Relaxed structures: Ta3V7Ge6

Biaxial strain was applied to Ta3V7Ge6 in the (10-10) plane. Positive strain is tensile. Indices refer to the conventional cell of the ordered crystal (P-62m). The atoms and the rest of the lattice relaxed, so that the only stress is the imposed one.

Ta3V7Ge6 (P-62m), +1.5% biaxial strain in the (10-10) plane, relaxed in PBEsol (Quantum ESPRESSO):
{"group": "Amm2", "cell": {"a": 5.001, "b": 12.599, "c": 7.453}, "sites": [["Ge", "2a", 0, 0, 0.4069], ["Ge", "2b", 0.5, 0, 0.6193], ["Ge", "4d", 0, 0.2047, 0.795], ["Ge", "4e", 0.5, 0.1911, 0.1917], ["Ta", "2a", 0, 0, 0.7727], ["Ta", "4d", 0, 0.1115, 0.1093], ["V", "2b", 0.5, 0, 0.2733], ["V", "4e", 0.5, 0.134, 0.8681], ["V", "8f", 0.2566, 0.1673, 0.4999]]}

Ta3V7Ge6 (P-62m), +3% biaxial strain in the (10-10) plane, relaxed in PBEsol (Quantum ESPRESSO):
{"group": "Amm2", "cell": {"a": 5.075, "b": 12.484, "c": 7.563}, "sites": [["Ge", "2a", 0, 0, 0.4048], ["Ge", "2b", 0.5, 0, 0.6212], ["Ge", "4d", 0, 0.2052, 0.7947], ["Ge", "4e", 0.5, 0.1911, 0.192], ["Ta", "2a", 0, 0, 0.7684], ["Ta", "4d", 0, 0.1115, 0.107], ["V", "2b", 0.5, 0, 0.2784], ["V", "4e", 0.5, 0.1341, 0.8702], ["V", "8f", 0.2573, 0.1678, 0.4999]]}

Ta3V7Ge6 (P-62m), +4.5% biaxial strain in the (10-10) plane, relaxed in PBEsol (Quantum ESPRESSO):
{"group": "Amm2", "cell": {"a": 5.149, "b": 12.373, "c": 7.673}, "sites": [["Ge", "2a", 0, 0, 0.4025], ["Ge", "2b", 0.5, 0, 0.6231], ["Ge", "4d", 0, 0.2057, 0.7946], ["Ge", "4e", 0.5, 0.191, 0.1923], ["Ta", "2a", 0, 0, 0.7639], ["Ta", "4d", 0, 0.1116, 0.1048], ["V", "2b", 0.5, 0, 0.2835], ["V", "4e", 0.5, 0.134, 0.8721], ["V", "8f", 0.2579, 0.1683, 0.4999]]}

Ta3V7Ge6 (P-62m), +4.5% biaxial strain in the (10-10) plane, other dimensions held, relaxed in PBEsol (Quantum ESPRESSO):
{"group": "Amm2", "cell": {"a": 5.149, "b": 12.718, "c": 7.673}, "sites": [["Ge", "2a", 0, 0, 0.4048], ["Ge", "2b", 0.5, 0, 0.6239], ["Ge", "4d", 0, 0.205, 0.795], ["Ge", "4e", 0.5, 0.1896, 0.1902], ["Ta", "2a", 0, 0, 0.7713], ["Ta", "4d", 0, 0.1111, 0.1067], ["V", "2b", 0.5, 0, 0.2825], ["V", "4e", 0.5, 0.1368, 0.8673], ["V", "8f", 0.2584, 0.1677, 0.4998]]}
